Relaxed structures: Pb3C2Ge

Films of Pb3C2Ge with (11-20) faces were cut to different thicknesses. Each has the bulk's composition, and bare surfaces. Indices refer to the conventional cell of the ordered crystal (P3m1). The in-plane lattice was held at the bulk's, and all atoms relaxed.

The (11-20) surface of Pb3C2Ge (P3m1), 3.9 Å film, relaxed in r2SCAN (VASP):
12
Lattice="10.1273 0 0 0 6.8521 0 0 0 14.9579" pbc="T T F"
Ge 9.029 0.588 5.454
Pb 0.52 4.004 6.505
C 9.45 6.13 6.628
Pb 3.936 6.148 6.91
Pb 7.387 2.696 7.114
C 2.592 4.417 7.414
C 2.592 0.991 7.544
Pb 7.387 6.122 7.844
Pb 3.936 2.722 8.048
C 9.45 2.704 8.33
Pb 0.52 0.578 8.453
Ge 9.029 4.014 9.504

The (11-20) surface of Pb3C2Ge (P3m1), 3.9 Å film, relaxed in PBEsol (GPAW):
12
Lattice="10.1168 0 0 0 6.7675 0 0 0 14.9579" pbc="T T F"
Ge 9.043 0.693 5.556
Pb 0.495 3.932 6.5
C 9.446 6.042 6.66
Pb 3.945 6.011 6.973
Pb 7.361 2.727 7.111
C 2.59 4.28 7.345
C 2.59 0.897 7.613
Pb 7.361 6.111 7.847
Pb 3.945 2.627 7.985
C 9.446 2.658 8.298
Pb 0.495 0.549 8.458
Ge 9.043 4.077 9.402

The (11-20) surface of Pb3C2Ge (P3m1), 5.9 Å film, relaxed in r2SCAN (VASP):
18
Lattice="10.1273 0 0 0 6.8521 0 0 0 16.9159" pbc="T T F"
Pb 8.099 3.765 5.684
Ge 6.634 6.031 5.998
Pb 0.695 0.874 6.56
Pb 3.709 5.913 6.612
C 9.739 2.967 7.086
C 2.903 1.145 7.822
Ge 8.472 2.369 8.458
Pb 4.798 2.993 8.458
Pb 0.883 4.438 8.458
C 3.216 4.585 8.458
Pb 7.775 6.227 8.458
C 10.04 6.519 8.458
C 2.903 1.145 9.093
C 9.739 2.967 9.83
Pb 3.709 5.913 10.304
Pb 0.695 0.874 10.356
Ge 6.634 6.031 10.918
Pb 8.099 3.765 11.232

The (11-20) surface of Pb3C2Ge (P3m1), 5.9 Å film, relaxed in PBEsol (GPAW):
18
Lattice="10.1168 0 0 0 6.7675 0 0 0 16.9159" pbc="T T F"
Pb 8.066 3.693 5.757
Ge 6.595 5.963 6.015
Pb 0.729 0.857 6.598
Pb 3.691 5.883 6.644
C 9.752 2.915 7.081
C 2.911 1.154 7.816
Ge 8.447 2.332 8.458
Pb 4.809 2.968 8.458
Pb 0.889 4.359 8.458
C 3.199 4.54 8.458
Pb 7.778 6.126 8.458
C 10.031 6.421 8.458
C 2.911 1.154 9.1
C 9.752 2.915 9.835
Pb 0.729 0.857 10.318
Pb 3.691 5.883 10.272
Ge 6.595 5.963 10.901
Pb 8.066 3.693 11.159

The (11-20) surface of Pb3C2Ge (P3m1), 7.8 Å film, relaxed in r2SCAN (VASP):
24
Lattice="10.1273 0 0 0 6.8521 0 0 0 18.8738" pbc="T T F"
Pb 8.094 3.843 6.219
Ge 6.942 6.697 6.238
Pb 4.065 5.988 6.647
Pb 0.543 1.043 6.668
C 2.755 0.876 7.215
C 10.005 3.22 7.154
Ge 6.66 1.857 7.75
Pb 3.946 2.351 8.393
Pb 1.087 4.567 8.48
C 3.404 4.633 8.45
C 0.16 6.677 8.688
Pb 8.038 6.213 8.828
Pb 8.038 2.787 10.045
C 0.16 3.251 10.186
Pb 1.087 1.141 10.393
C 3.404 1.207 10.424
Pb 3.946 5.777 10.48
Ge 6.66 5.283 11.124
C 2.755 4.302 11.659
C 10.005 6.646 11.72
Pb 4.065 2.562 12.227
Pb 0.543 4.469 12.206
Ge 6.942 3.271 12.635
Pb 8.094 0.417 12.655
